Relaxed structures: Ni5AuZn6

Biaxial strain was applied to Ni5AuZn6 in the (100) plane. Positive strain is tensile. Indices refer to the conventional cell of the ordered crystal (Pmmm). On the tetragonal axes of the simpler crystal in which Ni and Au aren't told apart, (100) is of the type {001}. The atoms and the rest of the lattice relaxed, so that the only stress is the imposed one.

Ni5AuZn6 (Pmmm), +1% biaxial strain in the (100) plane, relaxed in PBEsol (VASP):
{"group": "Pmmm", "cell": {"a": 3.335, "b": 5.409, "c": 8.117}, "sites": [["Au", "1e", 0, 0.5, 0], ["Ni", "1a", 0, 0, 0], ["Ni", "2q", 0, 0, 0.3415], ["Ni", "2r", 0, 0.5, 0.3377], ["Zn", "2p", 0.5, 0.2529, 0.5], ["Zn", "4v", 0.5, 0.2359, 0.1797]]}

Ni5AuZn6 (Pmmm), +2% biaxial strain in the (100) plane, relaxed in PBEsol (VASP):
{"group": "Pmmm", "cell": {"a": 3.283, "b": 5.462, "c": 8.197}, "sites": [["Au", "1e", 0, 0.5, 0], ["Ni", "1a", 0, 0, 0], ["Ni", "2q", 0, 0, 0.3423], ["Ni", "2r", 0, 0.5, 0.3372], ["Zn", "2p", 0.5, 0.2536, 0.5], ["Zn", "4v", 0.5, 0.2351, 0.1799]]}

Ni5AuZn6 (Pmmm), +3% biaxial strain in the (100) plane, relaxed in PBEsol (VASP):
{"group": "Pmmm", "cell": {"a": 3.227, "b": 5.516, "c": 8.277}, "sites": [["Au", "1e", 0, 0.5, 0], ["Ni", "1a", 0, 0, 0], ["Ni", "2q", 0, 0, 0.3432], ["Ni", "2r", 0, 0.5, 0.3365], ["Zn", "2p", 0.5, 0.2544, 0.5], ["Zn", "4v", 0.5, 0.2343, 0.1801]]}

Ni5AuZn6 (Pmmm), +3% biaxial strain in the (100) plane, other dimensions held, relaxed in PBEsol (VASP):
{"group": "Pmmm", "cell": {"a": 3.386, "b": 5.516, "c": 8.277}, "sites": [["Au", "1e", 0, 0.5, 0], ["Ni", "1a", 0, 0, 0], ["Ni", "2q", 0, 0, 0.342], ["Ni", "2r", 0, 0.5, 0.3376], ["Zn", "2p", 0.5, 0.2531, 0.5], ["Zn", "4v", 0.5, 0.2354, 0.1799]]}
